Relaxed structures: LaZn2

Hydrostatic pressure was applied to LaZn2. The atoms and the lattice relaxed at each pressure.

LaZn2 (P6/mmm), at 1 GPa, relaxed in PBEsol:
{"group": "P6/mmm", "cell": {"a": 4.592, "c": 3.466}, "sites": [["La", "1b", 0, 0, 0.5], ["Zn", "2c", "1/3", "2/3", 0]]}

LaZn2 (P6/mmm), at 2 GPa, relaxed in PBEsol:
{"group": "P6/mmm", "cell": {"a": 4.58, "c": 3.431}, "sites": [["La", "1b", 0, 0, 0.5], ["Zn", "2c", "1/3", "2/3", 0]]}

LaZn2 (P6/mmm), at 3 GPa, relaxed in PBEsol:
{"group": "P6/mmm", "cell": {"a": 4.568, "c": 3.397}, "sites": [["La", "1b", 0, 0, 0.5], ["Zn", "2c", "1/3", "2/3", 0]]}

LaZn2 (P6/mmm), at 4 GPa, relaxed in PBEsol:
{"group": "P6/mmm", "cell": {"a": 4.556, "c": 3.365}, "sites": [["La", "1b", 0, 0, 0.5], ["Zn", "2c", "1/3", "2/3", 0]]}
